Crystal record: Ta2IrAl (Pmmm)

Ta2IrAl was modelled from Ta2CuAl (Pmmm; itself made from TiAl by substitution) by replacing Cu by Ir.

The geometry is from PBEsol (VASP, 500 eV cutoff) under symmetry constraints. Values from the machine-learned potential PET-OMat-S follow a separate relaxation.

Computing times, on virtual CPUs of a shared server
Method | k-points | One run
PBEsol (VASP) | 14×10×7 | 1.7 min on 1 CPU
r2SCAN (VASP) | 14×10×7 | 6.4 min on 2 CPUs
PET-OMat-S | n/a | under 1 s on 1 CPU
One run is the wall time to compute the 4-atom cell from scratch, at fixed geometry with those k-points, plus any analysis of its bands, orbitals and charges, which differs between methods.

The density of states is a broadened average over interpolated bands, and can be 20% or more from the value at the Fermi level itself. The Fermi velocity is from interpolated bands, which at times puts it 10 to 20% too low.

Property | Method and value
Formation energy (eV/atom) | PBEsol gives −0.432, PET-OMat-S gives −0.453
Volume per atom (Å³) | PBEsol gives 15.86, PET-OMat-S gives 16.29
Bulk modulus (GPa) | PET-OMat-S gives 205
Density of states at E_F (states/eV per atom) | PBEsol gives 0.63
Mean Fermi velocity (10⁵ m/s) | PBEsol gives 4.2

It has no band gap in PBEsol, and the states at the Fermi level are mainly Ta d.

At 0 K, PET-OMat-S finds no imaginary vibration in a supercell of 64 atoms.

The crystal is orthorhombic (Pmmm). Its primitive cell in JSON:
{"lattice_angstrom": [[2.8461, 0.0, 0.0], [0.0, 4.0458, 0.0], [0.0, 0.0, 5.509]], "species": ["Al", "Ir", "Ta", "Ta"], "fractional": [[0.0, 0.0, 0.0], [0.0, 0.0, 0.5], [0.5, 0.5, 0.2533], [0.5, 0.5, 0.7467]]}